Crystal record: Nb4CdGaC2 (P-6m2)

Nb4CdGaC2 was modelled from Nb4InGaC2 (P-6m2) by replacing In by Cd.

Structure relaxed by r2SCAN in the program VASP. Relaxed separately: PBEsol (GPAW) and the machine-learned potential PET-MAD-S 1.6.

Computing times, on virtual CPUs of a shared AMD EPYC server
Method | k-points | One run
r2SCAN (VASP) | 15×15×3 | not given
PBEsol (GPAW) | 15×15×3 | 2.5 min on 2 CPUs
PET-MAD-S 1.6 | n/a | under 1 s on 1 CPU
One run is the wall time to compute the 8-atom cell from scratch, at fixed geometry with those k-points, plus any analysis of its bands, orbitals and charges, which differs between methods.

The formation energy's elemental references include diamond-cubic C. Optical values are for the mean permittivity over polarisations, from direct transitions, broadened by 0.1 eV or more, and lack excitons, local fields and phonons. They have a k-mesh of their own (22×22×4), which can leave them a few per cent off. Free electrons have Gaussian fillings of 0.2 eV here, and an assumed damping of 0.1 eV. In tests on known metals, the reflectance of orange or red light was typically 5 points off, but up to 30 in coloured ones such as copper and gold. In tests on known crystals, the index and extinction at 193 nm were typically 0.1 off, and at times 0.6. The density of states is a broadened average over interpolated bands, and can be 20% or more from the value at the Fermi level itself.

The crystal is hexagonal (P-6m2). Its primitive cell in extended XYZ format, in Å:
8
Lattice="-1.5791 -2.7351 0 3.1582 0 0 0 0 14.0359" pbc="T T T"
C 0 -1.823 3.631
C 0 -1.823 10.405
Ga 1.579 -0.912 7.018
Nb 0 0 4.854
Nb 0 0 9.182
Nb 1.579 -0.912 2.469
Nb 1.579 -0.912 11.566
Cd 0 0 0

At 0 K, PET-MAD-S 1.6 finds no imaginary vibration in a supercell of 32 atoms.

Formation energy (eV/atom): r2SCAN gives −0.538, PBEsol gives −0.528, PET-MAD-S 1.6 gives −0.522
Volume per atom (Å³): r2SCAN gives 15.16, PBEsol gives 14.78, PET-MAD-S 1.6 gives 15.09
Reflectance at 589 nm (%): r2SCAN gives 43.9, PBEsol gives 43.3
Refractive index at 589 nm: r2SCAN gives 3.22, PBEsol gives 3.35
Extinction coefficient at 193 nm: r2SCAN gives 2.50, PBEsol gives 2.42
Bulk modulus (GPa): PET-MAD-S 1.6 gives 170
Density of states at E_F (states/eV per atom): r2SCAN gives 0.38, PBEsol gives 0.38

It has no band gap in r2SCAN, and the states at the Fermi level are mainly Nb d.